MgZr2N (R3m)

The starting structure is a calculated one from the Alexandria database (agm005124619).

The geometry is from r2SCAN (our DFT code, 500 eV cutoff) under symmetry constraints. Single-point runs followed with the hybrid HSE06 (our DFT code). Values from PBEsol (our DFT code) and the machine-learned potential PET-MAD-S 1.6 follow a separate relaxation.

Computing times, on virtual CPUs of a shared AMD EPYC server
Method | k-points | One run
r2SCAN (our DFT code) | 13×13×13 | 73 s on 1 CPU
r2SCAN (VASP) | 13×13×13 | not given
PBEsol (our DFT code) | 13×13×13 | 54 s on 1 CPU
TM (VASP) | 13×13×13 | not given
r2SCAN+rVV10 (our DFT code) | 13×13×13 | 43 s on 1 CPU
TASK (VASP) | 13×13×13 | not given
HSE06 (our DFT code) | 12×12×12 | 84 s on 12 CPUs
PET-MAD-S 1.6 | n/a | under 1 s on 1 CPU
One run is the wall time to compute the 4-atom cell from scratch, at fixed geometry with those k-points, plus any analysis of its bands, orbitals and charges, which differs between methods.

The Fermi velocity is from interpolated bands, which at times puts it 10 to 20% too low. HSE06 tends to make a metal's bands too wide and its moments too large, so a GGA is often nearer to measurement. The density of states is a broadened average over interpolated bands, and can be 20% or more from the value at the Fermi level itself.

data_MgZr2N
_symmetry_space_group_name_H-M 'R3m'
_symmetry_Int_Tables_number 160
_cell_length_a 3.294
_cell_length_b 3.294
_cell_length_c 23.201
_cell_angle_alpha 90
_cell_angle_beta 90
_cell_angle_gamma 120
loop_
_atom_site_label
_atom_site_fract_x
_atom_site_fract_y
_atom_site_fract_z
N1 0 0 0.8325
Mg1 0 0 0.0001
Zr1 0 0 0.2189
Zr2 0 0 0.4472

Property | r2SCAN | HSE06 | PBEsol | PET-MAD-S 1.6
Formation energy (eV/atom) | −0.970 | n/a | −0.966 | −0.987
Volume per atom (Å³) | 18.17 | n/a | 17.75 | 18.06
Bulk modulus (GPa) | n/a | n/a | 99 | 95
Density of states at E_F (states/eV per atom) | 0.57 | 0.45 | 0.70 | n/a
Shear modulus (GPa) | n/a | n/a | 52 | 48
Debye temperature from elasticity (K) | n/a | n/a | 403 | 389
Highest phonon at Γ (cm⁻¹) | n/a | n/a | 530 | 496
Mean Fermi velocity (10⁵ m/s) | 3.6 | 4.2 | 3.2 | n/a

It has no band gap in r2SCAN, and the states at the Fermi level are mainly Zr d. It has none in HSE06 either.

At 0 K, PBEsol finds no imaginary vibration at the zone centre.